HfTa2Mo3C6 (P4/mmm)

This crystal was built from HfTa2Nb3C6 (P4/mmm; itself made from TaC by substitution) by replacing Nb by Mo.

Method
r2SCAN: meta-GGA DFT (our DFT code), gave the structure
HSE06: hybrid DFT (our DFT code), relaxed for itself
PBEsol: plane-wave DFT (our DFT code), relaxed for itself

Computing times, on virtual CPUs of a shared Intel Xeon server
Method | k-points | One run
r2SCAN (our DFT code) | 11×11×3 | 84 s on 1 CPU
r2SCAN (VASP) | 11×11×3 | not given
PBEsol (our DFT code) | 11×11×3 | 44 s on 1 CPU
r2SCAN+D3(BJ)-ATM (our DFT code) | 11×11×3 | 54 s on 1 CPU
HSE06 (our DFT code) | 10×10×3 | 1.8 min on 6 CPUs
HISS (our DFT code) | 10×10×3 | 83 s on 6 CPUs
One run is the wall time to compute the 12-atom cell from scratch, at fixed geometry with those k-points, plus any analysis of its bands, orbitals and charges, which differs between methods.

A machine-learned potential finds that this structure, once disturbed, distorts and gains at least 12 meV per atom. The formation energy's elemental references include diamond-cubic C. HSE06 tends to make a metal's bands too wide and its moments too large, so a GGA is often nearer to measurement. The density of states is a broadened average over interpolated bands, and can be 20% or more from the value at the Fermi level itself.

Structure
data_HfTa2Mo3C6
_symmetry_space_group_name_H-M 'P4/mmm'
_symmetry_Int_Tables_number 123
_cell_length_a 3.137
_cell_length_b 3.137
_cell_length_c 13.321
_cell_angle_alpha 90
_cell_angle_beta 90
_cell_angle_gamma 90
loop_
_atom_site_label
_atom_site_fract_x
_atom_site_fract_y
_atom_site_fract_z
C1 0 0 0
C2 0.5 0.5 0.1698
C3 0 0 0.3327
C4 0.5 0.5 0.5
Mo1 0 0 0.1641
Mo2 0 0 0.5
Hf1 0.5 0.5 0
Ta1 0.5 0.5 0.3356

Properties
Property | r2SCAN | HSE06 | PBEsol
Formation energy (eV/atom) | −0.375 | −0.313 | −0.347
Volume per atom (Å³) | 10.92 | 10.76 | 10.72
Bulk modulus (GPa) | n/a | n/a | 332
Density of states within 0.4 eV of E_F (states/eV per atom) | 0.44 | 0.35 | 0.44
Shear modulus (GPa) | n/a | n/a | 205

It has no band gap in r2SCAN. It has none in HSE06 or HISS either. The machine-learned potential PET-MAD-S 1.6 disagrees on the shear modulus, giving 125 GPa.

Stability
At 0 K, PBEsol finds no imaginary vibration at the zone centre, though the machine-learned potential PET-MAD-S 1.6 finds it unstable, with imaginary vibration at the zone centre (down to 78i cm⁻¹).